Relaxed structures: LaNbO4

In LaNbO4, one La atom in 4 was replaced by Ca, Sr or Y. All runs used one cell of 24 atoms, in which the atoms and the lattice relaxed.

LaNbO4 (C2/c), relaxed in r2SCAN (VASP):
{"group": "C2/c", "cell": {"a": 7.353, "b": 11.531, "c": 5.213, "beta": 130.94}, "sites": [["La", "4e", 0, 0.1295, 0.75], ["Nb", "4e", 0, 0.3959, 0.25], ["O", "8f", 0.1489, 0.2955, 0.1602], ["O", "8f", 0.237, 0.4672, 0.6842]]}

Ca substituting for La in LaNbO4 (C2/c), 1 in 4, spin-polarized, relaxed in r2SCAN (VASP):
24
Lattice="0.2721 -5.7129 3.9221 0.2721 5.7129 3.9221 -7.3196 0 -0.0206" pbc="T T T"
O -2.576 -0.36 0.752
Nb -4.507 1.168 0.968
O -6.437 -0.36 1.183
O -4.824 -2.367 2.572
O -1.131 3.377 2.595
O -4.307 0.351 2.686
La -2.582 -1.481 2.949
Nb -6.185 -1.179 2.909
La -6.159 4.232 2.909
O -0.821 0.37 3.18
O -0.29 -2.336 3.283
O -3.917 3.346 3.285
O -6.488 2.342 4.545
O -2.839 -3.36 4.562
O -5.955 -0.363 4.623
La -0.575 -4.225 4.9
Nb -0.575 1.192 4.9
Ca -4.235 1.493 4.89
O -5.63 -3.36 5.218
O -2.515 -0.363 5.156
O -1.981 2.342 5.235
O -0.329 0.37 6.62
Nb -2.285 -1.179 6.87
O -4.162 0.351 7.094

Ca substituting for La in LaNbO4 (C2/c), 1 in 4, spin-polarized, relaxed in PBEsol (VASP):
24
Lattice="0.2834 -5.6643 3.9165 0.2834 5.6643 3.9165 -7.221 0 -0.0484" pbc="T T T"
O -2.576 -0.337 0.765
Nb -4.442 1.118 0.949
O -6.309 -0.337 1.133
O -4.759 -2.346 2.551
O -1.1 3.344 2.584
O -4.269 0.339 2.696
La -2.539 -1.48 2.928
Nb -6.1 -1.129 2.891
La -6.062 4.184 2.886
O -0.759 0.351 3.14
O -0.28 -2.32 3.279
O -3.842 3.318 3.264
O -2.787 -3.328 4.544
O -6.383 2.321 4.506
O -5.894 -0.356 4.631
La -0.548 -4.176 4.89
Nb -0.548 1.151 4.89
Ca -4.159 1.488 4.865
O -2.423 -0.356 5.099
O -5.531 -3.328 5.187
O -1.935 2.321 5.224
O -0.338 0.351 6.639
Nb -2.218 -1.129 6.84
O -4.049 0.339 7.034

Sr substituting for La in LaNbO4 (C2/c), 1 in 4, spin-polarized, relaxed in r2SCAN (VASP):
24
Lattice="0.1297 -5.8011 3.8281 0.1297 5.8011 3.8281 -7.6689 0 0.267" pbc="T T T"
O -2.527 -0.459 0.683
La -0.926 1.444 0.99
O -6.995 -0.459 1.565
O -4.417 0.412 2.609
O -1.216 3.344 2.588
O -5.091 -2.444 2.814
La -2.805 -1.449 2.97
Nb -6.633 -1.454 3.115
La -6.586 4.352 3.106
O -0.507 -2.457 3.221
O -1.172 0.452 3.263
O -4.301 3.357 3.262
O -3.071 -3.353 4.578
O -6.324 -0.447 4.641
O -6.977 2.495 4.742
Nb -0.796 1.441 4.818
Nb -4.631 -4.336 4.952
Sr -4.631 1.453 4.952
O -2.285 2.495 5.162
O -6.19 -3.353 5.326
O -2.938 -0.447 5.263
O -0.421 0.452 6.374
Nb -2.629 -1.454 6.789
O -4.845 0.412 7.295

Sr substituting for La in LaNbO4 (C2/c), 1 in 4, spin-polarized, relaxed in PBEsol (VASP):
24
Lattice="0.1386 -5.733 3.8144 0.1386 5.733 3.8144 -7.6027 0 0.2459" pbc="T T T"
O -2.52 -0.438 0.689
La -0.916 1.432 0.984
Nb -4.717 1.434 1.107
O -6.914 -0.438 1.525
O -4.397 0.387 2.604
O -1.195 3.301 2.583
O -5.033 -2.423 2.806
La -2.771 -1.437 2.949
Nb -6.568 -1.418 3.09
La -6.525 4.296 3.08
O -0.497 -2.432 3.2
O -1.139 0.429 3.227
O -4.263 3.31 3.222
O -3.025 -3.305 4.565
O -6.282 -0.42 4.63
O -6.901 2.468 4.71
Nb -0.777 1.403 4.799
Sr -4.578 1.441 4.922
O -2.256 2.468 5.133
O -2.875 -0.42 5.214
O -6.131 -3.305 5.278
O -0.415 0.429 6.37
Nb -2.589 -1.418 6.754
O -4.759 0.387 7.239

Y substituting for La in LaNbO4 (C2/c), 1 in 4, relaxed in r2SCAN (VASP):
24
Lattice="0.0147 -5.6929 3.6453 0.0147 5.6929 3.6453 -7.8003 0 0.4904" pbc="T T T"
O -2.619 -0.486 0.683
La -0.971 1.373 0.973
O -7.124 -0.486 1.753
O -4.548 0.54 2.682
O -1.236 3.222 2.711
O -5.101 -2.5 2.82
O -0.692 -2.471 2.88
La -2.933 -1.374 2.921
Nb -2.958 4.047 2.919
Nb -6.77 -1.646 3.162
O -1.292 0.484 3.222
O -4.627 3.193 3.261
O -6.372 -0.477 4.544
Nb -0.957 1.655 4.618
O -3.177 -3.188 4.663
O -7.009 2.405 4.82
Nb -4.857 -4.068 4.863
Y -4.857 1.385 4.863
O -2.705 2.405 4.906
O -6.537 -3.188 5.063
O -3.342 -0.477 5.183
O -0.622 0.484 6.014
La -6.781 -1.374 6.805
O -5.165 0.54 7.045

Y substituting for La in LaNbO4 (C2/c), 1 in 4, relaxed in PBEsol (VASP):
24
Lattice="-0.0024 -5.634 3.5904 -0.0024 5.634 3.5904 -7.8102 0 0.5196" pbc="T T T"
O -2.623 -0.479 0.689
La -0.977 1.347 0.963
O -7.141 -0.479 1.755
O -4.565 0.531 2.66
O -1.211 3.176 2.719
O -0.745 -2.458 2.796
O -5.083 -2.492 2.85
La -2.949 -1.346 2.903
Nb -2.971 3.956 2.9
Nb -6.795 -1.678 3.135
O -1.305 0.48 3.184
O -4.683 3.142 3.185
O -6.395 -0.474 4.49
O -3.167 -3.146 4.648
Nb -0.979 1.69 4.553
Nb -4.884 -3.984 4.813
Y -4.884 1.357 4.813
O -7.006 2.406 4.835
O -2.763 2.406 4.79
O -6.602 -3.146 4.978
O -3.373 -0.474 5.135
O -0.654 0.48 5.921
La -6.82 -1.346 6.722
O -5.204 0.531 6.965
